Relaxed structures: SiC

In SiC, a fraction x of the Si atoms was replaced by Ge. Every composition used one cell of 16 atoms with 8 of these sites, and the atoms and the lattice relaxed.

Si3GeC4 (Cm), relaxed in HSE06:
{"group": "Cm", "cell": {"a": 21.078, "b": 3.109, "c": 5.385, "beta": 104.78}, "sites": [["C", "2a", 0.0927, 0.5, 0.5931], ["C", "2a", 0.0971, 0, 0.0966], ["C", "2a", 0.2175, 0.5, 0.3943], ["C", "2a", 0.2181, 0, 0.8745], ["C", "2a", 0.3436, 0.5, 0.8444], ["C", "2a", 0.3462, 0, 0.3457], ["C", "2a", 0.4671, 0, 0.7923], ["C", "2a", 0.4685, 0.5, 0.3099], ["Ge", "2a", 0.0005, 0, 0.9997], ["Ge", "2a", 0.2498, 0, 0.2498], ["Si", "2a", 0.125, 0, 0.7887], ["Si", "2a", 0.1254, 0.5, 0.2947], ["Si", "2a", 0.25, 0.5, 0.7498], ["Si", "2a", 0.3746, 0, 0.7079], ["Si", "2a", 0.3757, 0.5, 0.2095], ["Si", "2a", 0.4994, 0, 0.5001]]}

Si3GeC4 (Cm), relaxed in PBEsol:
{"group": "Cm", "cell": {"a": 21.115, "b": 3.114, "c": 5.392, "beta": 104.77}, "sites": [["C", "2a", 0.0926, 0.5, 0.593], ["C", "2a", 0.0972, 0, 0.0965], ["C", "2a", 0.2175, 0.5, 0.3943], ["C", "2a", 0.2181, 0, 0.8743], ["C", "2a", 0.3435, 0.5, 0.8445], ["C", "2a", 0.3462, 0, 0.3458], ["C", "2a", 0.467, 0, 0.7923], ["C", "2a", 0.4685, 0.5, 0.31], ["Ge", "2a", 0.0006, 0, 0.9998], ["Ge", "2a", 0.2499, 0, 0.2497], ["Si", "2a", 0.1249, 0, 0.7886], ["Si", "2a", 0.1253, 0.5, 0.2947], ["Si", "2a", 0.25, 0.5, 0.75], ["Si", "2a", 0.3746, 0, 0.708], ["Si", "2a", 0.3757, 0.5, 0.2095], ["Si", "2a", 0.4994, 0, 0.5001]]}

Si3GeC4 (Cm), relaxed in r2SCAN:
{"group": "Cm", "cell": {"a": 21.118, "b": 3.114, "c": 5.392, "beta": 104.77}, "sites": [["C", "2a", 0.0927, 0.5, 0.593], ["C", "2a", 0.0971, 0, 0.0966], ["C", "2a", 0.2175, 0.5, 0.3944], ["C", "2a", 0.2181, 0, 0.8743], ["C", "2a", 0.3435, 0.5, 0.8444], ["C", "2a", 0.3462, 0, 0.3458], ["C", "2a", 0.467, 0, 0.7921], ["C", "2a", 0.4685, 0.5, 0.3101], ["Ge", "2a", 0.0005, 0, 0.9998], ["Ge", "2a", 0.2499, 0, 0.2498], ["Si", "2a", 0.125, 0, 0.7887], ["Si", "2a", 0.1254, 0.5, 0.2946], ["Si", "2a", 0.25, 0.5, 0.7498], ["Si", "2a", 0.3746, 0, 0.7079], ["Si", "2a", 0.3757, 0.5, 0.2095], ["Si", "2a", 0.4994, 0, 0.5001]]}

SiGeC2 (Cm), relaxed in HSE06:
{"group": "Cm", "cell": {"a": 21.323, "b": 3.146, "c": 5.448, "beta": 104.79}, "sites": [["C", "2a", 0.0934, 0, 0.0831], ["C", "2a", 0.0939, 0.5, 0.6038], ["C", "2a", 0.2172, 0.5, 0.0422], ["C", "2a", 0.2207, 0, 0.5626], ["C", "2a", 0.3411, 0.5, 0.8331], ["C", "2a", 0.3462, 0, 0.3539], ["C", "2a", 0.4663, 0.5, 0.6438], ["C", "2a", 0.4718, 0, 0.1284], ["Ge", "2a", 0.1251, 0, 0.4595], ["Ge", "2a", 0.2505, 0, 0.2498], ["Ge", "2a", 0.3755, 0, 0.0382], ["Ge", "2a", 0.4991, 0, 0.5026], ["Si", "2a", 0.0011, 0, 0.9979], ["Si", "2a", 0.1249, 0.5, 0.9569], ["Si", "2a", 0.2497, 0.5, 0.7503], ["Si", "2a", 0.3746, 0.5, 0.5447]]}

SiGeC2 (Cm), relaxed in PBEsol:
{"group": "Cm", "cell": {"a": 21.357, "b": 3.15, "c": 5.453, "beta": 104.78}, "sites": [["C", "2a", 0.0934, 0, 0.083], ["C", "2a", 0.0939, 0.5, 0.6039], ["C", "2a", 0.2172, 0.5, 0.0422], ["C", "2a", 0.2207, 0, 0.5627], ["C", "2a", 0.3411, 0.5, 0.833], ["C", "2a", 0.3462, 0, 0.3539], ["C", "2a", 0.4662, 0.5, 0.6437], ["C", "2a", 0.4719, 0, 0.1283], ["Ge", "2a", 0.1251, 0, 0.4594], ["Ge", "2a", 0.2505, 0, 0.25], ["Ge", "2a", 0.3755, 0, 0.0382], ["Ge", "2a", 0.4991, 0, 0.5025], ["Si", "2a", 0.0011, 0, 0.998], ["Si", "2a", 0.1249, 0.5, 0.9573], ["Si", "2a", 0.2497, 0.5, 0.7504], ["Si", "2a", 0.3746, 0.5, 0.5445]]}

SiGeC2 (Cm), relaxed in r2SCAN:
{"group": "Cm", "cell": {"a": 21.363, "b": 3.151, "c": 5.455, "beta": 104.78}, "sites": [["C", "2a", 0.0934, 0, 0.0828], ["C", "2a", 0.0939, 0.5, 0.604], ["C", "2a", 0.2172, 0.5, 0.042], ["C", "2a", 0.2207, 0, 0.5629], ["C", "2a", 0.3411, 0.5, 0.8329], ["C", "2a", 0.3462, 0, 0.3542], ["C", "2a", 0.4663, 0.5, 0.6439], ["C", "2a", 0.4719, 0, 0.1282], ["Ge", "2a", 0.1251, 0, 0.4595], ["Ge", "2a", 0.2505, 0, 0.2499], ["Ge", "2a", 0.3755, 0, 0.0383], ["Ge", "2a", 0.4991, 0, 0.5025], ["Si", "2a", 0.0011, 0, 0.9979], ["Si", "2a", 0.1249, 0.5, 0.957], ["Si", "2a", 0.2497, 0.5, 0.7503], ["Si", "2a", 0.3746, 0.5, 0.5447]]}

SiGe3C4 (Cm), relaxed in HSE06:
{"group": "Cm", "cell": {"a": 21.589, "b": 3.183, "c": 5.512, "beta": 104.79}, "sites": [["C", "2a", 0.0945, 0.5, 0.6029], ["C", "2a", 0.0951, 0, 0.0867], ["C", "2a", 0.2153, 0.5, 0.0486], ["C", "2a", 0.2203, 0, 0.554], ["C", "2a", 0.3438, 0, 0.333], ["C", "2a", 0.3459, 0.5, 0.8566], ["C", "2a", 0.4667, 0, 0.1335], ["C", "2a", 0.4688, 0.5, 0.635], ["Ge", "2a", 0.0001, 0.5, 0.5001], ["Ge", "2a", 0.1258, 0, 0.46], ["Ge", "2a", 0.2492, 0, 0.2461], ["Ge", "2a", 0.2509, 0.5, 0.7542], ["Ge", "2a", 0.3747, 0.5, 0.5402], ["Ge", "2a", 0.4999, 0.5, 0.9997], ["Si", "2a", 0.1246, 0.5, 0.9571], ["Si", "2a", 0.3756, 0, 0.0433]]}

SiGe3C4 (Cm), relaxed in PBEsol:
{"group": "Cm", "cell": {"a": 21.618, "b": 3.186, "c": 5.517, "beta": 104.78}, "sites": [["C", "2a", 0.0945, 0.5, 0.603], ["C", "2a", 0.0951, 0, 0.0865], ["C", "2a", 0.2153, 0.5, 0.0487], ["C", "2a", 0.2203, 0, 0.554], ["C", "2a", 0.3438, 0, 0.3329], ["C", "2a", 0.3459, 0.5, 0.8568], ["C", "2a", 0.4667, 0, 0.1333], ["C", "2a", 0.4687, 0.5, 0.635], ["Ge", "2a", 0.0001, 0.5, 0.5], ["Ge", "2a", 0.1258, 0, 0.4599], ["Ge", "2a", 0.2492, 0, 0.2462], ["Ge", "2a", 0.2509, 0.5, 0.7544], ["Ge", "2a", 0.3746, 0.5, 0.5402], ["Ge", "2a", 0.4999, 0.5, 0.9998], ["Si", "2a", 0.1245, 0.5, 0.9572], ["Si", "2a", 0.3756, 0, 0.0431]]}

SiGe3C4 (Cm), relaxed in r2SCAN:
{"group": "Cm", "cell": {"a": 21.629, "b": 3.187, "c": 5.52, "beta": 104.78}, "sites": [["C", "2a", 0.0945, 0.5, 0.6032], ["C", "2a", 0.0951, 0, 0.0864], ["C", "2a", 0.2153, 0.5, 0.0486], ["C", "2a", 0.2203, 0, 0.554], ["C", "2a", 0.3438, 0, 0.3328], ["C", "2a", 0.3459, 0.5, 0.8569], ["C", "2a", 0.4666, 0, 0.1333], ["C", "2a", 0.4688, 0.5, 0.635], ["Ge", "2a", 0.0001, 0.5, 0.5], ["Ge", "2a", 0.1258, 0, 0.4599], ["Ge", "2a", 0.2492, 0, 0.2463], ["Ge", "2a", 0.2509, 0.5, 0.7542], ["Ge", "2a", 0.3747, 0.5, 0.5402], ["Ge", "2a", 0.4999, 0.5, 0.9997], ["Si", "2a", 0.1246, 0.5, 0.9571], ["Si", "2a", 0.3756, 0, 0.0432]]}

GeC (P63mc), relaxed in HSE06:
{"group": "P6_3mc", "cell": {"a": 3.221, "c": 10.555}, "sites": [["C", "2a", 0, 0, 0.1873], ["C", "2b", "1/3", "2/3", 0.438], ["Ge", "2a", 0, 0, 0.0002], ["Ge", "2b", "1/3", "2/3", 0.25]]}
